Magnetic moments of V2Ni3P2O14 (P-1)

The starting structure is that of Cu3P4O14 (P-1), with the P on one of its sites replaced by V, and Cu replaced by Ni.

Method
VASP relaxed the atoms and the lattice in PBE+U, with PBE PAW potentials (O, P, V_pv, Ni_pv), a 520 eV cutoff, Gaussian smearing of 0.05 eV, U = 3.25 eV on V d, U = 6.2 eV on Ni d and 5×4×3 k-points along the computed cell's own vectors. r2SCAN was run once at that geometry, with no U, from the same starting spins. The spins are collinear and spin–orbit coupling is left out, so no moment has an orbital part. An atom's moment is the part within a sphere round it, so the atoms' moments needn't add up to the cell's. In a test, such moments on V to Ni lay typically 0.2 to 0.4 μB from measured ordered moments. In a test, a search of spin orders like the one below ended with antiparallel spins for three in four known antiferromagnets, and with parallel ones for seven in eight ferromagnets.

Computing times, on virtual CPUs of a shared server
Method | k-points | Work | Runs | Total CPU time
PBE+U (VASP) | 5×4×3 | 1 cell of 21 atoms, relaxed | 20 | 40 h
r2SCAN (VASP) | 5×4×3 | 1 cell of 21 atoms, fixed geometry | 1 | 2.7 h
A total includes any relaxation, mostly from another method's geometry, and further runs for band edges, spin states, other properties or references, whose cells and meshes can differ.

The atoms moved far, or the cell changed much in shape, as it relaxed. So its bonds may not be those of the starting structure. In a metal, r2SCAN tends to overstate moments. The PBE+U formation energy is against the pure elements, each relaxed by the same method but with no U on V or Ni. It includes the fitted corrections of Wang et al. (2021) that the Materials Project uses: −0.687 eV for each O, −1.700 eV for each V and −2.541 eV for each Ni. In a test on known compounds, such values lay typically 0.05 eV per atom from measured enthalpies, and over 0.18 in one case of ten. It doesn't show whether the crystal is stable against other compounds.

Results
Property | Method and value
Net spin moment of the 21-atom cell | PBE+U gives 4.00 μB, r2SCAN gives 4.00 μB
Formation energy | PBE+U gives −2.011 eV/atom
Volume | PBE+U gives 12.02 Å³ per atom

In PBE+U the state given has parallel spins, and no gap or one of under 0.1 eV. Its spins started with sizes of 3 μB on V and 3 μB on Ni. The crystal was first relaxed from a start with parallel spins, and two other patterns of signs were then tried at that geometry. The first state is the one given. The nearest other had antiparallel spins that cancel, and lay 32 meV per atom of Ni above it. An order that wasn't tried may lie lower. The relaxation kept the symmetry of the atoms and their starting spins. Any distortions of under 0.02 Å were then averaged out.

Structure
The crystal is triclinic, P-1 (No. 2), with a = 4.863 Å, b = 7.629 Å, c = 8.040 Å, α = 114.4°, β = 97.2°, γ = 105.4°. These and the sites are of the conventional cell, and the computed one has 21 atoms.

Element | Site | Position | Spin moment in PBE+U (μB) | Spin moment in r2SCAN (μB)
O | 2i | 0.5873, 0.3413, 0.4925 | −0.14 | −0.06
O | 2i | 0.2626, 0.0405, 0.6173 | −0.04 | 0.02
O | 2i | 0.1269, 0.3889, 0.6523 | −0.17 | −0.09
O | 2i | 0.3234, 0.6211, 0.1473 | −0.03 | −0.01
O | 2i | 0.6223, 0.8405, 0.0265 | −0.10 | −0.05
O | 2i | 0.0453, 0.2568, 0.2416 | −0.11 | −0.03
O | 2i | 0.2534, 0.9527, 0.2053 | −0.07 | 0.00
P | 2i | 0.5070, 0.1502, 0.8088 | 0.02 | 0.02
V | 2i | 0.1556, 0.5220, 0.3003 | 0.19 | 0.16
Ni | 2i | 0.1668, 0.1588, 0.4332 | 1.69 | 1.36
Ni | 1a | 0, 0, 0 | 1.73 | 1.41